Computed properties of Al5PAs3Sb (Imm2)

The starting structure is that of AlAs (F-43m), with 1/5 of the As replaced by P and 1/5 of the As replaced by Sb in one ordered arrangement.

Method
The geometry is from PBE (VASP, 370 eV cutoff) under symmetry constraints. Single-point runs followed with the hybrid HSE06 (VASP). Values from the machine-learned potential PET-MAD-S 1.6+D3(BJ) follow a separate relaxation.

Computing times, on virtual CPUs of a shared server
Method | k-points | One run
PBE (VASP) | 6×6×6 | 2.5 min on 1 CPU
r2SCAN (VASP) | 6×6×6 | 5.8 min on 1 CPU
HSE06 (VASP) | 4×4×4 | 6.8 min on 8 CPUs
PET-MAD-S 1.6+D3(BJ) | n/a | under 1 s on 1 CPU
One run is the wall time to compute the 10-atom cell from scratch, at fixed geometry with those k-points, plus any analysis of its bands, orbitals and charges, which differs between methods.

Spin-orbit coupling is left out of the properties listed below, though the crystal holds Sb. The formation energy's elemental references include orthorhombic P.

Structure
The crystal is orthorhombic (Imm2). Its primitive cell in JSON:
{"lattice_angstrom": [[0.0, -4.0936, 0.0], [-4.0926, 0.0, 0.0], [2.0463, -2.0468, -14.443]], "species": ["Al", "Al", "Al", "Al", "Al", "P", "As", "As", "As", "Sb"], "fractional": [[0.0049, 0.9951, 0.9901], [0.6034, 0.3966, 0.7933], [0.2016, 0.7984, 0.5968], [0.7996, 0.2004, 0.4008], [0.3904, 0.6096, 0.2191], [0.845, 0.655, 0.3101], [0.0542, 0.4458, 0.8916], [0.6525, 0.8475, 0.6951], [0.2507, 0.2493, 0.4987], [0.4477, 0.0523, 0.1045]]}

Stability
At 0 K, PBE finds no imaginary vibration at the zone centre.

Properties
Band gap (eV): PBE gives 1.10, HSE06 gives 1.79
Formation energy (eV/atom): PBE gives −0.421, PET-MAD-S 1.6+D3(BJ) gives −0.516
Volume per atom (Å³): PBE gives 24.20, PET-MAD-S 1.6+D3(BJ) gives 23.29
Bulk modulus (GPa): PBE gives 66, PET-MAD-S 1.6+D3(BJ) gives 68

In PBE the gap is direct; the valence edge is mainly Sb p and As p.